Relaxed structures: Nb2CN

Biaxial strain was applied to Nb2CN in the (10-10) plane. Positive strain is tensile. Indices refer to the conventional cell of the ordered crystal (R-3m). On the cubic axes of the simpler crystal in which C and N aren't told apart, (10-10) is of the type {211}. The atoms and the rest of the lattice relaxed, so that the only stress is the imposed one.

Nb2CN (R-3m), -1% biaxial strain in the (10-10) plane, relaxed in PBEsol (Quantum ESPRESSO):
{"group": "C2/m", "cell": {"a": 5.451, "b": 3.095, "c": 5.372, "beta": 109.53}, "sites": [["C", "2d", 0, 0.5, 0.5], ["N", "2a", 0, 0, 0], ["Nb", "4i", 0.2447, 0, 0.7336]]}

Nb2CN (R-3m), -0.5% biaxial strain in the (10-10) plane, relaxed in PBEsol (Quantum ESPRESSO):
{"group": "C2/m", "cell": {"a": 5.433, "b": 3.11, "c": 5.398, "beta": 109.48}, "sites": [["C", "2d", 0, 0.5, 0.5], ["N", "2a", 0, 0, 0], ["Nb", "4i", 0.2445, 0, 0.7332]]}

Nb2CN (R-3m), +0.5% biaxial strain in the (10-10) plane, relaxed in PBEsol (Quantum ESPRESSO):
{"group": "C2/m", "cell": {"a": 5.397, "b": 3.142, "c": 5.448, "beta": 109.38}, "sites": [["C", "2d", 0, 0.5, 0.5], ["N", "2a", 0, 0, 0], ["Nb", "4i", 0.2439, 0, 0.7323]]}

Nb2CN (R-3m), +1% biaxial strain in the (10-10) plane, relaxed in PBEsol (Quantum ESPRESSO):
{"group": "C2/m", "cell": {"a": 5.38, "b": 3.157, "c": 5.473, "beta": 109.31}, "sites": [["C", "2d", 0, 0.5, 0.5], ["N", "2a", 0, 0, 0], ["Nb", "4i", 0.2435, 0, 0.7319]]}

Nb2CN (R-3m), +1% biaxial strain in the (10-10) plane, other dimensions held, relaxed in PBEsol (Quantum ESPRESSO):
{"group": "C2/m", "cell": {"a": 5.414, "b": 3.157, "c": 5.472, "beta": 109.26}, "sites": [["C", "2d", 0, 0.5, 0.5], ["N", "2a", 0, 0, 0], ["Nb", "4i", 0.2433, 0, 0.7316]]}
